Relaxed structures: LaZnSi

In LaZnSi, one Zn atom in 12 was replaced by Li or In. All runs used one cell of 36 atoms, in which the atoms and the lattice relaxed.

LaZnSi (P63/mmc), relaxed in HSE06:
{"group": "P6_3/mmc", "cell": {"a": 4.246, "c": 17.406}, "sites": [["La", "2a", 0, 0, 0], ["La", "2b", 0, 0, 0.25], ["Si", "4f", "1/3", "2/3", 0.121], ["Zn", "4f", "1/3", "2/3", 0.6317]]}

Li substituting for Zn in LaZnSi (P63/mmc), 1 in 12, relaxed in r2SCAN:
{"group": "P31m", "cell": {"a": 7.329, "c": 17.53}, "sites": [["La", "3c", 0, 0.3334, 0.5001], ["La", "3c", 0, 0.3337, 0.2494], ["La", "3c", 0, 0.334, 0.7517], ["La", "3c", 0, 0.3371, 0.9986], ["Li", "1a", 0, 0, 0.8768], ["Si", "1a", 0, 0, 0.1189], ["Si", "1a", 0, 0, 0.378], ["Si", "2b", "1/3", "2/3", 0.1211], ["Si", "2b", "1/3", "2/3", 0.3779], ["Si", "3c", 0, 0.6613, 0.8769], ["Si", "3c", 0, 0.6674, 0.6232], ["Zn", "1a", 0, 0, 0.627], ["Zn", "2b", "1/3", "2/3", 0.6305], ["Zn", "2b", "1/3", "2/3", 0.8709], ["Zn", "3c", 0, 0.6667, 0.3695], ["Zn", "3c", 0, 0.6675, 0.1301]]}

Li substituting for Zn in LaZnSi (P63/mmc), 1 in 12, relaxed in PBEsol:
{"group": "P31m", "cell": {"a": 7.271, "c": 17.136}, "sites": [["La", "3c", 0, 0.6633, 0.0012], ["La", "3c", 0, 0.6662, 0.5], ["La", "3c", 0, 0.6662, 0.7504], ["La", "3c", 0, 0.6683, 0.2484], ["Li", "1a", 0, 0, 0.1216], ["Si", "1a", 0, 0, 0.6226], ["Si", "1a", 0, 0, 0.8804], ["Si", "2b", "1/3", "2/3", 0.6231], ["Si", "2b", "1/3", "2/3", 0.8779], ["Si", "3c", 0, 0.3331, 0.3758], ["Si", "3c", 0, 0.3381, 0.124], ["Zn", "1a", 0, 0, 0.3751], ["Zn", "2b", "1/3", "2/3", 0.1278], ["Zn", "2b", "1/3", "2/3", 0.3713], ["Zn", "3c", 0, 0.3326, 0.8712], ["Zn", "3c", 0, 0.3332, 0.6291]]}

Li substituting for Zn in LaZnSi (P63/mmc), 1 in 12, relaxed in HSE06:
{"group": "P31m", "cell": {"a": 7.39, "c": 17.255}, "sites": [["La", "3c", 0, 0.332, 0.752], ["La", "3c", 0, 0.3333, 0.4999], ["La", "3c", 0, 0.3333, 0.2492], ["La", "3c", 0, 0.3365, 0.9984], ["Li", "1a", 0, 0, 0.8775], ["Si", "1a", 0, 0, 0.1177], ["Si", "1a", 0, 0, 0.3786], ["Si", "2b", "1/3", "2/3", 0.1197], ["Si", "2b", "1/3", "2/3", 0.3791], ["Si", "3c", 0, 0.6626, 0.8783], ["Si", "3c", 0, 0.6678, 0.6218], ["Zn", "1a", 0, 0, 0.6276], ["Zn", "2b", "1/3", "2/3", 0.6348], ["Zn", "2b", "1/3", "2/3", 0.8671], ["Zn", "3c", 0, 0.6664, 0.3664], ["Zn", "3c", 0, 0.6672, 0.1329]]}

In substituting for Zn in LaZnSi (P63/mmc), 1 in 12, relaxed in r2SCAN:
{"group": "P31m", "cell": {"a": 7.326, "c": 17.691}, "sites": [["In", "1a", 0, 0, 0.1306], ["La", "3c", 0, 0.6638, 0.2528], ["La", "3c", 0, 0.6664, 0.5009], ["La", "3c", 0, 0.6667, 0.7493], ["La", "3c", 0, 0.6671, 0.9973], ["Si", "1a", 0, 0, 0.6221], ["Si", "1a", 0, 0, 0.8762], ["Si", "2b", "1/3", "2/3", 0.622], ["Si", "2b", "1/3", "2/3", 0.876], ["Si", "3c", 0, 0.3333, 0.379], ["Si", "3c", 0, 0.3511, 0.1198], ["Zn", "1a", 0, 0, 0.3727], ["Zn", "2b", "1/3", "2/3", 0.131], ["Zn", "2b", "1/3", "2/3", 0.3728], ["Zn", "3c", 0, 0.3332, 0.6298], ["Zn", "3c", 0, 0.3336, 0.8694]]}

In substituting for Zn in LaZnSi (P63/mmc), 1 in 12, relaxed in PBEsol:
{"group": "P31m", "cell": {"a": 7.276, "c": 17.276}, "sites": [["In", "1a", 0, 0, 0.1303], ["La", "3c", 0, 0.6632, 0.2528], ["La", "3c", 0, 0.6667, 0.7493], ["La", "3c", 0, 0.6668, 0.9974], ["La", "3c", 0, 0.6668, 0.5008], ["Si", "1a", 0, 0, 0.6231], ["Si", "1a", 0, 0, 0.8753], ["Si", "2b", "1/3", "2/3", 0.6229], ["Si", "2b", "1/3", "2/3", 0.875], ["Si", "3c", 0, 0.3333, 0.3784], ["Si", "3c", 0, 0.3506, 0.1207], ["Zn", "1a", 0, 0, 0.3723], ["Zn", "2b", "1/3", "2/3", 0.1296], ["Zn", "2b", "1/3", "2/3", 0.374], ["Zn", "3c", 0, 0.3333, 0.6284], ["Zn", "3c", 0, 0.3335, 0.871]]}

In substituting for Zn in LaZnSi (P63/mmc), 1 in 12, relaxed in HSE06:
{"group": "P31m", "cell": {"a": 7.384, "c": 17.429}, "sites": [["In", "1a", 0, 0, 0.8656], ["La", "3c", 0, 0.3325, 0.0023], ["La", "3c", 0, 0.3332, 0.2507], ["La", "3c", 0, 0.3338, 0.4992], ["La", "3c", 0, 0.337, 0.7473], ["Si", "1a", 0, 0, 0.1225], ["Si", "1a", 0, 0, 0.3794], ["Si", "2b", "1/3", "2/3", 0.1226], ["Si", "2b", "1/3", "2/3", 0.3795], ["Si", "3c", 0, 0.6516, 0.883], ["Si", "3c", 0, 0.6668, 0.6194], ["Zn", "1a", 0, 0, 0.6295], ["Zn", "2b", "1/3", "2/3", 0.6308], ["Zn", "2b", "1/3", "2/3", 0.8645], ["Zn", "3c", 0, 0.6662, 0.1333], ["Zn", "3c", 0, 0.6668, 0.3676]]}
